Relaxed structures: SrAgO2

In SrAgO2, a fraction x of the Sr atoms was replaced by Ca. Every composition used one cell of 8 atoms with 2 of these sites, and the atoms and the lattice relaxed.

SrAgO2 (C2/m), relaxed in r2SCAN (VASP):
{"group": "C2/m", "cell": {"a": 7.242, "b": 9.522, "c": 3.591, "beta": 90.71}, "sites": [["Ag", "2a", 0, 0, 0], ["Ag", "2b", 0, 0.5, 0], ["O", "4g", 0, 0.2169, 0], ["O", "4i", 0.249, 0, 0.2805], ["Sr", "4f", 0.25, 0.25, 0.5]]}

SrAgO2 (C2/m), relaxed in HSE06 (VASP):
{"group": "C2/m", "cell": {"a": 7.199, "b": 9.574, "c": 3.607, "beta": 90.95}, "sites": [["Ag", "2a", 0, 0, 0], ["Ag", "2b", 0, 0.5, 0], ["O", "4g", 0, 0.2121, 0], ["O", "4i", 0.2467, 0, 0.28], ["Sr", "4f", 0.25, 0.25, 0.5]]}

SrCaAg2O4 (P-1), relaxed in PBEsol (VASP):
{"group": "P-1", "cell": {"a": 3.471, "b": 5.775, "c": 5.886, "alpha": 73.58, "beta": 88.76, "gamma": 87.74}, "sites": [["Ag", "1a", 0, 0, 0], ["Ag", "1g", 0, 0.5, 0.5], ["Ca", "1e", 0.5, 0.5, 0], ["O", "2i", 0.0008, 0.2341, 0.2091], ["O", "2i", 0.3181, 0.7442, 0.2454], ["Sr", "1f", 0.5, 0, 0.5]]}

SrCaAg2O4 (P-1), relaxed in LDA (SIESTA):
{"group": "P-1", "cell": {"a": 3.418, "b": 5.716, "c": 5.81, "alpha": 73.51, "beta": 88.92, "gamma": 87.91}, "sites": [["Ag", "1a", 0, 0, 0], ["Ag", "1g", 0, 0.5, 0.5], ["Ca", "1e", 0.5, 0.5, 0], ["O", "2i", 0.001, 0.2397, 0.2135], ["O", "2i", 0.3385, 0.7431, 0.2455], ["Sr", "1f", 0.5, 0, 0.5]]}

CaAgO2 (C2/m), relaxed in r2SCAN (VASP):
{"group": "C2/m", "cell": {"a": 6.832, "b": 9.229, "c": 3.409, "beta": 91.35}, "sites": [["Ag", "2a", 0, 0, 0], ["Ag", "2b", 0, 0.5, 0], ["Ca", "4f", 0.25, 0.25, 0.5], ["O", "4g", 0, 0.2284, 0], ["O", "4i", 0.2497, 0.5, 0.6388]]}

CaAgO2 (C2/m), relaxed in HSE06 (VASP):
{"group": "C2/m", "cell": {"a": 6.842, "b": 9.264, "c": 3.426, "beta": 91.7}, "sites": [["Ag", "2a", 0, 0, 0], ["Ag", "2b", 0, 0.5, 0], ["Ca", "4f", 0.25, 0.25, 0.5], ["O", "4g", 0, 0.2206, 0], ["O", "4i", 0.2457, 0, 0.3476]]}

CaAgO2 (C2/m), relaxed in LDA (SIESTA):
{"group": "C2/m", "cell": {"a": 6.661, "b": 9.089, "c": 3.327, "beta": 90.93}, "sites": [["Ag", "2a", 0, 0, 0], ["Ag", "2b", 0, 0.5, 0], ["Ca", "4f", 0.25, 0.25, 0.5], ["O", "4g", 0, 0.2371, 0], ["O", "4i", 0.2467, 0.5, 0.6105]]}
